Relaxed structures: SnO

A uniaxial stress strained a sheet of SnO along a shortest lattice vector. Positive strain is tensile. The atoms and the rest of the lattice relaxed, so that the only stress is the imposed one.

A sheet of SnO, +1.2% uniaxial strain along a shortest lattice vector, relaxed in PBE (GPAW):
4
Lattice="3.8796 0 0 0 3.7864 0 0 0 15.3236" pbc="T T F"
Sn 1.94 0 6.485
O 0 0 7.638
O 1.94 1.893 7.686
Sn 0 1.893 8.839

A sheet of SnO, +2.4% uniaxial strain along a shortest lattice vector, relaxed in PBE (GPAW):
4
Lattice="3.9257 0 0 0 3.7399 0 0 0 15.3236" pbc="T T F"
Sn 1.963 0 6.485
O 0 0 7.613
O 1.963 1.87 7.71
Sn 0 1.87 8.838

A sheet of SnO, +4.8% uniaxial strain along a shortest lattice vector, relaxed in PBE (GPAW):
4
Lattice="4.0177 0 0 0 3.6523 0 0 0 15.3236" pbc="T T F"
Sn 2.009 0 6.489
O 0 0 7.567
O 2.009 1.826 7.757
Sn 0 1.826 8.835

A sheet of SnO, +4.8% uniaxial strain along a shortest lattice vector, other dimensions held, relaxed in PBE (GPAW):
4
Lattice="4.0177 0 0 0 3.8336 0 0 0 15.3236" pbc="T T F"
Sn 2.009 0 6.516
O 0 0 7.618
O 2.009 1.917 7.706
Sn 0 1.917 8.808
